Relaxed structures: GaS

The amount of Pb in GaS was varied, by putting it in place of one Ga atom in cells of 32 and 8 atoms. In each cell the atoms and the lattice relaxed.

GaS (P63/mmc), relaxed in HSE06+D3(BJ) (VASP):
{"group": "P6_3/mmc", "cell": {"a": 3.542, "c": 14.95}, "sites": [["Ga", "4e", 0, 0, 0.1688], ["S", "4f", "1/3", "2/3", 0.0971]]}

Pb substituting for Ga in GaS (P63/mmc), 6.25% Pb, relaxed in r2SCAN+D3(BJ) (our DFT code):
{"group": "P3m1", "cell": {"a": 7.227, "c": 15.627}, "sites": [["Ga", "1a", 0, 0, 0.3548], ["Ga", "1a", 0, 0, 0.6712], ["Ga", "1a", 0, 0, 0.8275], ["Ga", "3d", 0.0044, 0.5022, 0.3277], ["Ga", "3d", 0.0085, 0.5043, 0.1697], ["Ga", "3d", 0.5005, 0.0011, 0.6711], ["Ga", "3d", 0.5007, 0.0014, 0.8269], ["Pb", "1a", 0, 0, 0.1768], ["S", "1b", "1/3", "2/3", 0.605], ["S", "1b", "1/3", "2/3", 0.8926], ["S", "1c", "2/3", "1/3", 0.1081], ["S", "1c", "2/3", "1/3", 0.3914], ["S", "3d", 0.1747, 0.3495, 0.4041], ["S", "3d", 0.1805, 0.361, 0.0934], ["S", "3d", 0.333, 0.1665, 0.6032], ["S", "3d", 0.3333, 0.1667, 0.8949]]}

Pb substituting for Ga in GaS (P63/mmc), 6.25% Pb, relaxed in rVV10 (our DFT code):
{"group": "P3m1", "cell": {"a": 7.392, "c": 15.527}, "sites": [["Ga", "1a", 0, 0, 0.3567], ["Ga", "1a", 0, 0, 0.6693], ["Ga", "1a", 0, 0, 0.8297], ["Ga", "3d", 0.0041, 0.5021, 0.3299], ["Ga", "3d", 0.0077, 0.5039, 0.1678], ["Ga", "3d", 0.5008, 0.0015, 0.6692], ["Ga", "3d", 0.501, 0.002, 0.8289], ["Pb", "1a", 0, 0, 0.1729], ["S", "1b", "1/3", "2/3", 0.6024], ["S", "1b", "1/3", "2/3", 0.8951], ["S", "1c", "2/3", "1/3", 0.1041], ["S", "1c", "2/3", "1/3", 0.3954], ["S", "3d", 0.1754, 0.3508, 0.4075], ["S", "3d", 0.1811, 0.3622, 0.0898], ["S", "3d", 0.333, 0.1665, 0.5999], ["S", "3d", 0.3333, 0.1667, 0.8985]]}

Pb substituting for Ga in GaS (P63/mmc), 25% Pb, relaxed in r2SCAN+D3(BJ) (our DFT code) (doubtful):
8
Lattice="3.6456 -0.0123 -0.0894 -1.8335 3.1512 0.0894 -0.3742 0.2156 15.9487" pbc="T T T"
S -0.195 1.693 1.33
Pb 1.708 2.688 2.879
Ga 0.857 1.087 5.437
S 0.868 3.173 6.537
S 0.999 0.984 9.649
Ga 1.013 3.068 10.722
Ga 1.073 3.033 13.158
S 1.11 0.92 14.161

Pb substituting for Ga in GaS (P63/mmc), 25% Pb, relaxed in rVV10 (our DFT code):
8
Lattice="3.7285 -0.0122 -0.0846 -1.8748 3.2231 0.0891 -0.3618 0.2314 15.9356" pbc="T T T"
S -0.236 1.729 1.231
Pb 1.698 2.75 2.803
Ga 0.871 1.083 5.48
S 0.885 3.215 6.606
S 1.071 1.033 9.619
Ga 1.084 3.165 10.708
Ga 1.141 3.128 13.19
S 1.174 0.966 14.205

Pb substituting for Ga in GaS (P63/mmc), 25% Pb, relaxed in HSE06+D3(BJ) (VASP):
8
Lattice="3.6086 -0.0105 -0.0864 -1.8135 3.12 0.0858 -0.3673 0.208 15.5476" pbc="T T T"
S -0.197 1.676 1.252
Pb 1.689 2.661 2.791
Ga 0.862 1.066 5.289
S 0.872 3.134 6.392
S 0.988 0.975 9.354
Ga 1.003 3.04 10.434
Ga 1.062 3.004 12.87
S 1.097 0.912 13.881
